TiPd2Sn (P4/mmm)

This crystal was built from TiPd2In (P4/mmm) by replacing In by Sn.

Structure relaxed by r2SCAN in our DFT code. Relaxed separately: PBEsol (our DFT code).

Computing times, on virtual CPUs of a shared AMD EPYC server
Method | k-points | One run
r2SCAN (our DFT code) | 11×11×6 | 29 s on 1 CPU
r2SCAN (VASP) | 11×11×6 | not given
PBEsol (our DFT code) | 11×11×6 | 17 s on 1 CPU
TM (VASP) | 11×11×6 | not given
r2SCAN+D3(BJ)-ATM (our DFT code) | 11×11×6 | 17 s on 1 CPU
HSE06 (our DFT code) | 9×9×5 | 47 s on 2 CPUs
HISS (our DFT code) | 9×9×5 | 62 s on 2 CPUs
One run is the wall time to compute the 4-atom cell from scratch, at fixed geometry with those k-points, plus any analysis of its bands, orbitals and charges, which differs between methods.

A machine-learned potential finds that this structure, once disturbed, distorts and gains at least 12 meV per atom. The plasma energy is the unscreened one, from the bands' slopes on the Fermi surface, which was sampled on a fine grid of its own, and not on the k-mesh. It is not the plasmon's energy, which is shifted by transitions between bands. Among metals that have been measured, Drude fits to optical data mostly come within 10% of such values for simple and noble metals. They are up to about 40% lower for transition metals and their compounds, and lower still for strongly correlated ones. The mean over directions is a root mean square, and can be far from the value in any one direction: here the values in the basal plane and along c differ by a factor of up to 1.8. The product ρλ of resistivity and mean free path follows from the Fermi surface alone, which was sampled on a fine grid of its own, and not on the k-mesh. It assumes one mean free path λ for all electrons, and gives neither ρ nor λ by itself. The smaller it is, the less resistivity a thin film's or wire's surfaces add. As a guide to real films it is rough: among metals that have been measured, fits to resistivity against thickness match it for some, and are larger for most, at times tenfold. The mean over directions is a harmonic one, and can be far from the value in any one direction: here the values in the basal plane and along c differ by a factor of up to 2.7.

data_TiPd2Sn
_symmetry_space_group_name_H-M 'P4/mmm'
_symmetry_Int_Tables_number 123
_cell_length_a 3.366
_cell_length_b 3.366
_cell_length_c 6.005
_cell_angle_alpha 90
_cell_angle_beta 90
_cell_angle_gamma 90
loop_
_atom_site_label
_atom_site_fract_x
_atom_site_fract_y
_atom_site_fract_z
Ti1 0.5 0.5 0
Pd1 0 0 0.2234
Sn1 0.5 0.5 0.5

Formation energy (eV/atom): r2SCAN gives −0.540, PBEsol gives −0.579
Volume per atom (Å³): r2SCAN gives 17.01, PBEsol gives 16.65
Drude plasma energy (mean over directions), in eV: r2SCAN gives 4.27, PBEsol gives 4.18
Resistivity times mean free path, ρλ (mean over directions), in 10⁻¹⁶ Ω m²: r2SCAN gives 17.4, PBEsol gives 17.0

It has no band gap in r2SCAN. It has none in HSE06 or HISS either.

A sample of this composition has been made, with a cell that fits Fm-3m (Su et al., 2022).

At 0 K, PBEsol finds no imaginary vibration at the zone centre, though the machine-learned potential PET-OMAD-S finds it unstable, with imaginary vibration in a supercell of 16 atoms (down to 50i cm⁻¹).